Computed properties of Li6NCl3 (I4/m)

This crystal was built from Li6NBr3 (Cm) by relaxing it anew from a structure of space group Cm, then replacing Br by Cl.

We optimised the atoms and lattice with plane-wave PBE in VASP, keeping the symmetry. We then ran the hybrid HSE06@PBE (GPAW) on the result. For comparison we relaxed it with the machine-learned potential PET-OMat-S and r2SCAN (VASP).

Computing times, on virtual CPUs of a shared server
Method | k-points | One run
PBE (VASP) | 5×5×5 | not given
r2SCAN (VASP) | 5×5×5 | not given
HSE06@PBE (GPAW) | 3×3×3 | 72 s on 2 CPUs
PET-OMat-S | n/a | under 1 s on 1 CPU
One run is the wall time to compute the 10-atom cell from scratch, at fixed geometry with those k-points, plus any analysis of its bands, orbitals and charges, which differs between methods.

A machine-learned potential finds that this structure, once disturbed, distorts and gains at least 23 meV per atom.

Tetragonal, I4/m (No. 87), with a = 6.111 Å, c = 8.459 Å
Li 8h (0.211, 0.376, 0), 4e (0, 0, 0.278)
N 2b (0, 0, 1/2)
Cl 4d (0, 1/2, 1/4), 2a (0, 0, 0)

Property | Method and value
Band gap (eV) | PBE gives 2.48, HSE06@PBE gives 3.62, r2SCAN gives 3.00
Formation energy (eV/atom) | PBE gives −1.240, PET-OMat-S gives −1.323
Volume per atom (Å³) | PBE gives 15.79, PET-OMat-S gives 15.77, r2SCAN gives 15.45
Harmonic-mean electron mass (m_e) | PBE gives 0.434

In PBE the gap is indirect; the valence edge is mainly N p; the conduction edge is mainly Cl s and Li s. Local-orbital PBEsol+D3(BJ) in the program SIESTA disagrees on the volume per atom, giving 14.31 Å³.

At 0 K, PET-OMat-S finds it unstable, with imaginary vibration at the zone centre (down to 137i cm⁻¹).